Hexagonal ErCo6Sn2Ge4 from first principles

The starting structure is that of ScMn6Ge6 (P6/mmm), with Sc replaced by Er, Mn replaced by Co, and the Ge on one of its sites replaced by Sn.

VASP relaxed the atoms and the lattice in PBE, with PBE PAW potentials (Co, Ge_d, Sn_d, Er_3), a 520 eV cutoff, Gaussian smearing of 0.1 eV and 6×6×3 k-points along the computed cell's own vectors. The spins are collinear and spin–orbit coupling is left out, so no moment has an orbital part. An atom's moment is the part within a sphere round it, so the atoms' moments needn't add up to the cell's.

Computing times, on virtual CPUs of a shared server
Method | k-points | Work | Runs | Total CPU time
PBE (VASP) | 6×6×3 | 1 cell of 13 atoms, relaxed | 5 | 6.2 h
A total includes any relaxation, mostly from another method's geometry, and further runs for band edges, spin states, other properties or references, whose cells and meshes can differ.

A machine-learned potential finds that the relaxed structure, once disturbed, distorts and gains about 9 meV per atom or more. The 4f electrons of Er are frozen in the core, as in Er³⁺, so no computed moment includes theirs. By Hund's rules the free ion has 9 μB, from spin and orbit together, and a crystal's field can lower that. The PBE formation energy is against the pure elements, each relaxed by the same method, and has no fitted corrections. In a test on known compounds, such values lay typically 0.05 eV per atom from measured enthalpies, and over 0.18 in one case of ten. It doesn't show whether the crystal is stable against other compounds.

The crystal is hexagonal, P6/mmm (No. 191), with a = 5.171 Å, c = 8.145 Å. These and the sites are of the conventional cell, and the computed one has 13 atoms.

Element | Site | Position | Spin moment in PBE, without the 4f electrons of Er (μB)
Co | 6i | 0, 1/2, 0.2657 | 0.00
Ge | 2e | 0, 0, 0.1620 | 0.00
Ge | 2d | 1/3, 2/3, 1/2 | 0.00
Sn | 2c | 1/3, 2/3, 0 | 0.00
Er | 1b | 0, 0, 1/2 | 0.00

Property | Method and value
Net spin moment of the 13-atom cell, without the 4f electrons of Er | PBE gives 0.00 μB
Formation energy | PBE gives −0.273 eV/atom
Volume | PBE gives 14.51 Å³ per atom

In PBE the state given has no atom with a moment of 0.1 μB or more, and no gap or one of under 0.1 eV. Its spins started with sizes of 2.5 μB on Co. The crystal was first relaxed from a start with parallel spins, and two other patterns of signs were then tried at that geometry. Both ended with much the same moments as the first. An order that wasn't tried may lie lower. The relaxation kept the symmetry of the atoms and their starting spins. Any distortions of under 0.02 Å were then averaged out.